Nb3TaAl8 (Cm)

Nb3TaAl8 was built from Ti3TaAl8 (Cm; itself made from TiAl2 by substitution) by replacing Ti by Nb.

Method
We optimised the atoms and lattice with plane-wave PBEsol in VASP, keeping the symmetry. For comparison we relaxed it with the machine-learned potential PET-OMAD-S.

Computing times, on virtual CPUs of a shared server
Method | k-points | One run
PBEsol (VASP) | 6×6×5 | 4.9 min on 2 CPUs
r2SCAN (VASP) | 6×6×5 | 3.4 min on 8 CPUs
PET-OMAD-S | n/a | under 1 s on 1 CPU
One run is the wall time to compute the 12-atom cell from scratch, at fixed geometry with those k-points, plus any analysis of its bands, orbitals and charges, which differs between methods.

The density of states is a broadened average over interpolated bands, and can be 20% or more from the value at the Fermi level itself. The k-mesh alone can make changes of about 3% in the density of states, so its trend here is hardly resolved.

Structure
The crystal is monoclinic (Cm). Its primitive cell in extended XYZ format, in Å:
12
Lattice="3.9183 -3.9221 -0.0003 3.9183 3.9221 -0.0003 -1.9597 0 6.2058" pbc="T T T"
Al 0.002 0 6.199
Al 1.959 1.961 6.204
Al 3.918 1.962 4.022
Al 1.959 -1.978 2.19
Al 5.875 0 0.003
Al 1.959 -1.961 6.204
Al 3.918 -1.962 4.022
Al 1.959 1.978 2.19
Nb 0.018 0 1.863
Nb 3.903 0 1.864
Nb 5.874 0 4.355
Ta 1.959 0 4.321

Properties
Formation energy (eV/atom): PBEsol gives −0.313, PET-OMAD-S gives −0.319
Volume per atom (Å³): PBEsol gives 15.89, PET-OMAD-S gives 15.86
Bulk modulus (GPa): PET-OMAD-S gives 129
Density of states within 0.4 eV of E_F (states/eV per atom): PBEsol gives 0.43

It has no band gap in PBEsol, and the states at the Fermi level are mainly Nb d.

Stability
At 0 K, PET-OMAD-S finds no imaginary vibration at the zone centre.